Relaxed structures: HfCoSi

In HfCoSi, one Hf atom in 8 was replaced by Sc, Nb or W. All runs used one cell of 24 atoms, in which the atoms and the lattice relaxed.

HfCoSi (Pnma), relaxed in HSE03:
{"group": "Pnma", "cell": {"a": 6.383, "b": 3.813, "c": 7.013}, "sites": [["Co", "4c", 0.1388, 0.25, 0.5686], ["Hf", "4c", 0.0061, 0.25, 0.1974], ["Si", "4c", 0.2203, 0.75, 0.3969]]}

Sc substituting for Hf in HfCoSi (Pnma), 1 in 8, relaxed in r2SCAN:
24
Lattice="-6.3657 3.8337 0.0026 6.3657 3.8337 -0.0026 0.0029 -3.8337 -7.002" pbc="T T T"
Co -2.26 0.958 -6.502
Co 4.121 0.958 -6.522
Si -4.57 0.958 -6.255
Si 1.799 0.958 -6.283
Hf -0.03 -0.961 -5.64
Hf -0.03 2.878 -5.64
Hf -3.215 2.899 -4.87
Hf 3.151 2.852 -4.873
Si -1.371 0.958 -4.233
Si 4.985 0.958 -4.233
Co 0.922 0.958 -4.001
Co 0.935 4.792 -3.973
Co -0.92 -0.958 -3.03
Co -0.92 2.875 -3.03
Si -4.978 2.879 -2.76
Si 1.387 2.871 -2.763
Sc -3.156 0.958 -2.121
Hf 3.218 0.958 -2.139
Hf 0.035 0.958 -1.363
Hf 0.03 4.792 -1.368
Si -1.803 2.88 -0.735
Si 4.562 2.871 -0.737
Co -4.113 2.891 -0.476
Co 2.253 2.86 -0.478

Sc substituting for Hf in HfCoSi (Pnma), 1 in 8, relaxed in PBEsol:
24
Lattice="-6.3324 3.8172 0.0026 6.3324 3.8172 -0.0026 0.0029 -3.8172 -6.977" pbc="T T T"
Co -2.238 0.954 -6.482
Co 4.108 0.954 -6.499
Si 1.794 0.954 -6.253
Si -4.544 0.954 -6.227
Hf -0.033 -0.954 -5.628
Hf -0.033 2.863 -5.628
Hf 3.132 2.844 -4.846
Hf -3.201 2.882 -4.843
Si -1.364 0.954 -4.22
Si 4.961 0.954 -4.227
Co 0.928 0.954 -3.983
Co 0.937 4.771 -3.961
Co -0.923 -0.955 -3.017
Co -0.923 2.864 -3.017
Si -4.953 2.865 -2.743
Si 1.379 2.861 -2.746
Sc -3.135 0.954 -2.123
Hf 3.204 0.954 -2.141
Hf 0.036 0.954 -1.352
Hf 0.034 4.771 -1.354
Si -1.797 2.865 -0.741
Si 4.536 2.86 -0.743
Co 2.232 2.848 -0.477
Co -4.1 2.877 -0.474

Nb substituting for Hf in HfCoSi (Pnma), 1 in 8, relaxed in r2SCAN:
24
Lattice="-6.335 3.7863 0.0084 6.335 3.7863 -0.0084 0.0093 -3.7863 -7.0418" pbc="T T T"
Co -2.229 0.947 -6.578
Co 4.074 0.947 -6.583
Si -4.55 0.947 -6.316
Si 1.793 0.947 -6.259
Hf -0.062 -0.932 -5.684
Hf -0.062 2.826 -5.684
Hf -3.223 2.794 -4.852
Hf 3.112 2.885 -4.861
Si 4.941 0.947 -4.299
Si -1.382 0.947 -4.218
Co 0.951 0.947 -3.961
Co 0.892 4.733 -4.039
Co -0.899 -0.964 -3.042
Co -0.899 2.857 -3.042
Si 1.418 2.882 -2.757
Si -4.917 2.797 -2.749
Nb -3.096 0.947 -2.204
Hf 3.225 0.947 -2.167
Hf 0.052 0.947 -1.389
Hf 0.071 4.733 -1.342
Si -1.8 2.813 -0.772
Si 4.535 2.867 -0.78
Co -4.084 2.82 -0.456
Co 2.251 2.859 -0.465

Nb substituting for Hf in HfCoSi (Pnma), 1 in 8, relaxed in PBEsol:
24
Lattice="-6.303 3.7689 0.0088 6.303 3.7689 -0.0088 0.0096 -3.7689 -7.0237" pbc="T T T"
Co -2.209 0.942 -6.559
Co 4.062 0.942 -6.57
Si -4.526 0.942 -6.292
Si 1.784 0.942 -6.233
Hf -0.068 -0.929 -5.681
Hf -0.068 2.813 -5.681
Hf -3.212 2.783 -4.832
Hf 3.091 2.87 -4.841
Si 4.916 0.942 -4.298
Si -1.374 0.942 -4.214
Co 0.953 0.942 -3.952
Co 0.898 4.711 -4.024
Co -0.902 -0.961 -3.036
Co -0.902 2.845 -3.036
Si -4.893 2.785 -2.733
Si 1.41 2.868 -2.741
Nb -3.076 0.942 -2.201
Hf 3.216 0.942 -2.173
Hf 0.056 0.942 -1.376
Hf 0.077 4.711 -1.328
Si -1.791 2.802 -0.78
Si 4.512 2.851 -0.789
Co -4.071 2.805 -0.455
Co 2.232 2.848 -0.463

W substituting for Hf in HfCoSi (Pnma), 1 in 8, relaxed in r2SCAN:
24
Lattice="-6.2988 3.7689 0.0163 6.2988 3.7689 -0.0163 0.018 -3.7689 -7.0415" pbc="T T T"
Co -2.192 0.942 -6.57
Co 4.041 0.942 -6.621
Si -4.519 0.942 -6.335
Si 1.785 0.942 -6.213
Hf -0.073 -0.936 -5.698
Hf -0.073 2.82 -5.698
Hf -3.207 2.757 -4.831
Hf 3.092 2.897 -4.848
Si 4.901 0.942 -4.322
Si -1.358 0.942 -4.184
Co 0.887 4.711 -4.046
Co 0.977 0.942 -3.931
Co -0.887 -0.965 -3.048
Co -0.887 2.85 -3.048
Si -4.866 2.756 -2.718
Si 1.433 2.897 -2.735
W -3.062 0.942 -2.246
Hf 3.22 0.942 -2.18
Hf 0.052 0.942 -1.397
Hf 0.098 4.711 -1.317
Si -1.805 2.787 -0.8
Si 4.494 2.867 -0.816
Co 2.232 2.869 -0.457
Co -4.067 2.785 -0.441

W substituting for Hf in HfCoSi (Pnma), 1 in 8, relaxed in PBEsol:
24
Lattice="-6.2701 3.754 0.0156 6.2701 3.754 -0.0156 0.0172 -3.754 -7.0208" pbc="T T T"
Co 4.029 0.939 -6.6
Co -2.177 0.939 -6.548
Si -4.499 0.939 -6.311
Si 1.776 0.939 -6.186
Hf -0.077 -0.93 -5.691
Hf -0.077 2.807 -5.691
Hf -3.197 2.747 -4.812
Hf 3.073 2.884 -4.828
Si 4.88 0.939 -4.319
Si -1.351 0.939 -4.179
Co 0.893 4.693 -4.031
Co 0.977 0.939 -3.919
Co -0.892 -0.964 -3.04
Co -0.892 2.841 -3.04
Si -4.847 2.747 -2.705
Si 1.423 2.884 -2.721
W -3.046 0.939 -2.234
Hf 3.209 0.939 -2.182
Hf 0.053 0.939 -1.385
Hf 0.102 4.693 -1.304
Si -1.794 2.78 -0.804
Si 4.476 2.851 -0.82
Co 2.217 2.86 -0.458
Co -4.054 2.771 -0.443

W substituting for Hf in HfCoSi (Pnma), 1 in 8, relaxed in HSE03:
24
Lattice="-6.3075 3.7697 0.0186 6.3075 3.7697 -0.0186 0.0206 -3.7697 -7.0238" pbc="T T T"
Co -2.208 0.942 -6.557
Co 4.024 0.942 -6.612
Si -4.527 0.942 -6.334
Si 1.786 0.942 -6.224
Hf -0.063 -0.949 -5.657
Hf -0.063 2.834 -5.657
Hf 3.107 2.896 -4.853
Hf -3.2 2.758 -4.834
Si 4.896 0.942 -4.287
Si -1.367 0.942 -4.172
Co 0.867 4.712 -4.033
Co 0.951 0.942 -3.925
Co -0.862 -0.957 -3.036
Co -0.862 2.841 -3.036
Si -4.859 2.755 -2.718
Si 1.448 2.9 -2.737
W -3.063 0.942 -2.248
Hf 3.213 0.942 -2.151
Hf 0.056 0.942 -1.406
Hf 0.087 4.712 -1.339
Si -1.811 2.777 -0.786
Si 4.497 2.877 -0.805
Co -4.054 2.787 -0.43
Co 2.254 2.868 -0.449
